Relaxed structures: Sc3LiAl2

In Sc3LiAl2, every Sc atom was replaced by Y, Lu or Hf. Each began in the structure of Sc3LiAl2, and the atoms and the lattice relaxed within its symmetry.

Sc3LiAl2 (P4/mmm), relaxed in vdW-DF3-opt1 (Quantum ESPRESSO):
{"group": "P4/mmm", "cell": {"a": 3.299, "c": 10.674}, "sites": [["Al", "2h", 0.5, 0.5, 0.1645], ["Li", "1d", 0.5, 0.5, 0.5], ["Sc", "1a", 0, 0, 0], ["Sc", "2g", 0, 0, 0.3213]]}

Sc3LiAl2 (P4/mmm), relaxed in LDA (Quantum ESPRESSO):
{"group": "P4/mmm", "cell": {"a": 3.249, "c": 10.604}, "sites": [["Al", "2h", 0.5, 0.5, 0.165], ["Li", "1d", 0.5, 0.5, 0.5], ["Sc", "1a", 0, 0, 0], ["Sc", "2g", 0, 0, 0.3227]]}

Sc3LiAl2 (P4/mmm), relaxed in r2SCAN+SOC (our DFT code):
{"group": "P4/mmm", "cell": {"a": 3.335, "c": 10.767}, "sites": [["Al", "2h", 0.5, 0.5, 0.1628], ["Li", "1d", 0.5, 0.5, 0.5], ["Sc", "1a", 0, 0, 0], ["Sc", "2g", 0, 0, 0.3188]]}

Sc3LiAl2 (P4/mmm), relaxed in PBE0 (our DFT code):
{"group": "P4/mmm", "cell": {"a": 3.334, "c": 10.699}, "sites": [["Al", "2h", 0.5, 0.5, 0.1623], ["Li", "1d", 0.5, 0.5, 0.5], ["Sc", "1a", 0, 0, 0], ["Sc", "2g", 0, 0, 0.3176]]}

Y3LiAl2 (P4/mmm), relaxed in PBEsol (our DFT code):
{"group": "P4/mmm", "cell": {"a": 3.541, "c": 11.204}, "sites": [["Al", "2h", 0.5, 0.5, 0.1646], ["Li", "1d", 0.5, 0.5, 0.5], ["Y", "1a", 0, 0, 0], ["Y", "2g", 0, 0, 0.3199]]}

Y3LiAl2 (P4/mmm), relaxed in PBE0 (our DFT code):
{"group": "P4/mmm", "cell": {"a": 3.562, "c": 11.364}, "sites": [["Al", "2h", 0.5, 0.5, 0.1653], ["Li", "1d", 0.5, 0.5, 0.5], ["Y", "1a", 0, 0, 0], ["Y", "2g", 0, 0, 0.3195]]}

Y3LiAl2 (P4/mmm), relaxed in HSE06 (our DFT code):
{"group": "P4/mmm", "cell": {"a": 3.588, "c": 11.273}, "sites": [["Al", "2h", 0.5, 0.5, 0.1637], ["Li", "1d", 0.5, 0.5, 0.5], ["Y", "1a", 0, 0, 0], ["Y", "2g", 0, 0, 0.3179]]}

Lu3LiAl2 (P4/mmm), relaxed in PBEsol (our DFT code):
{"group": "P4/mmm", "cell": {"a": 3.441, "c": 10.92}, "sites": [["Al", "2h", 0.5, 0.5, 0.1632], ["Li", "1d", 0.5, 0.5, 0.5], ["Lu", "1a", 0, 0, 0], ["Lu", "2g", 0, 0, 0.3209]]}

Lu3LiAl2 (P4/mmm), relaxed in HSE06 (our DFT code):
{"group": "P4/mmm", "cell": {"a": 3.499, "c": 11.084}, "sites": [["Al", "2h", 0.5, 0.5, 0.1624], ["Li", "1d", 0.5, 0.5, 0.5], ["Lu", "1a", 0, 0, 0], ["Lu", "2g", 0, 0, 0.3191]]}

Hf3LiAl2 (P4/mmm), relaxed in PBEsol (our DFT code):
{"group": "P4/mmm", "cell": {"a": 2.973, "c": 12.556}, "sites": [["Al", "2h", 0.5, 0.5, 0.1644], ["Hf", "1a", 0, 0, 0], ["Hf", "2g", 0, 0, 0.3233], ["Li", "1d", 0.5, 0.5, 0.5]]}

Hf3LiAl2 (P4/mmm), relaxed in vdW-DF3-opt1 (Quantum ESPRESSO):
{"group": "P4/mmm", "cell": {"a": 2.971, "c": 12.536}, "sites": [["Al", "2h", 0.5, 0.5, 0.1652], ["Hf", "1a", 0, 0, 0], ["Hf", "2g", 0, 0, 0.3251], ["Li", "1d", 0.5, 0.5, 0.5]]}

Hf3LiAl2 (P4/mmm), relaxed in LDA (Quantum ESPRESSO):
{"group": "P4/mmm", "cell": {"a": 2.94, "c": 12.386}, "sites": [["Al", "2h", 0.5, 0.5, 0.1655], ["Hf", "1a", 0, 0, 0], ["Hf", "2g", 0, 0, 0.3256], ["Li", "1d", 0.5, 0.5, 0.5]]}

Hf3LiAl2 (P4/mmm), relaxed in r2SCAN+SOC (our DFT code):
{"group": "P4/mmm", "cell": {"a": 2.995, "c": 12.65}, "sites": [["Al", "2h", 0.5, 0.5, 0.1637], ["Hf", "1a", 0, 0, 0], ["Hf", "2g", 0, 0, 0.3216], ["Li", "1d", 0.5, 0.5, 0.5]]}

Hf3LiAl2 (P4/mmm), relaxed in HSE06 (our DFT code):
{"group": "P4/mmm", "cell": {"a": 3.005, "c": 12.743}, "sites": [["Al", "2h", 0.5, 0.5, 0.1637], ["Hf", "1a", 0, 0, 0], ["Hf", "2g", 0, 0, 0.3211], ["Li", "1d", 0.5, 0.5, 0.5]]}

Y3LiAl2 (P4/mmm), held on the lattice of Sc3LiAl2, relaxed in r2SCAN (our DFT code):
{"group": "P4/mmm", "cell": {"a": 3.335, "c": 10.758}, "sites": [["Al", "2h", 0.5, 0.5, 0.1706], ["Li", "1d", 0.5, 0.5, 0.5], ["Y", "1a", 0, 0, 0], ["Y", "2g", 0, 0, 0.333]]}

Y3LiAl2 (P4/mmm), held on the lattice of Sc3LiAl2, relaxed in PBEsol (our DFT code):
{"group": "P4/mmm", "cell": {"a": 3.304, "c": 10.669}, "sites": [["Al", "2h", 0.5, 0.5, 0.1709], ["Li", "1d", 0.5, 0.5, 0.5], ["Y", "1a", 0, 0, 0], ["Y", "2g", 0, 0, 0.334]]}

Y3LiAl2 (P4/mmm), held on the lattice of Sc3LiAl2, relaxed in HSE06 (our DFT code):
{"group": "P4/mmm", "cell": {"a": 3.342, "c": 10.684}, "sites": [["Al", "2h", 0.5, 0.5, 0.1701], ["Li", "1d", 0.5, 0.5, 0.5], ["Y", "1a", 0, 0, 0], ["Y", "2g", 0, 0, 0.3319]]}
